TaW4ZrN6 (P-6m2)

TaW4ZrN6 was modelled from TaW4MoN6 (P-6m2; itself made from WN by substitution) by replacing Mo by Zr.

How was it computed?
Structure relaxed by r2SCAN in the program VASP. Also run on that structure: the hybrid HSE06 (VASP). Relaxed separately: PBEsol (VASP) and the machine-learned potential MACE-MPA-0.

Computing times, on virtual CPUs of a shared Intel Xeon server
Method | k-points | One run
r2SCAN (VASP) | 13×13×2 | not given
r2SCAN (GPAW) | 13×13×2 | 4.5 min on 8 CPUs
PBEsol (VASP) | 13×13×2 | not given
MGGAC (VASP) | 13×13×2 | not given
HSE06 (VASP) | 12×12×2 | not given
MACE-MPA-0 | n/a | under 1 s on 1 CPU
One run is the wall time to compute the 12-atom cell from scratch, at fixed geometry with those k-points, plus any analysis of its bands, orbitals and charges, which differs between methods. HSE06 (VASP) takes its exact exchange from every second k-point along each axis.

HSE06 tends to make a metal's bands too wide and its moments too large, so a GGA is often nearer to measurement. The density of states is a broadened average over interpolated bands, and can be 20% or more from the value at the Fermi level itself.

What does the calculation predict?
Property | r2SCAN | HSE06 | PBEsol | MACE-MPA-0
Formation energy (eV/atom) | −0.636 | n/a | −0.718 | −0.560
Volume per atom (Å³) | 10.66 | n/a | 10.48 | 10.45
Bulk modulus (GPa) | n/a | n/a | n/a | 349
Density of states within 0.4 eV of E_F (states/eV per atom) | 0.40 | 0.33 | 0.41 | n/a

It has no band gap in r2SCAN, and the states at the Fermi level are mainly W d. It has none in HSE06 either.

What is known of its stability?
At 0 K, MACE-MPA-0 finds no imaginary vibration in a supercell of 48 atoms.

Where are the atoms?
The crystal is hexagonal (P-6m2). Its primitive cell in fractional coordinates:
a, b, c = 2.913, 2.913, 17.403 Å; α, β, γ = 90°, 90°, 120°
N 0.6667 0.3333 0.5958
N 0.6667 0.3333 0.7525
N 0.6667 0.3333 0.9155
N 0.6667 0.3333 0.0845
N 0.6667 0.3333 0.2475
N 0.6667 0.3333 0.4042
Zr 0 0 0.5
Ta 0 0 0
W 0 0 0.6715
W 0 0 0.8347
W 0 0 0.1653
W 0 0 0.3285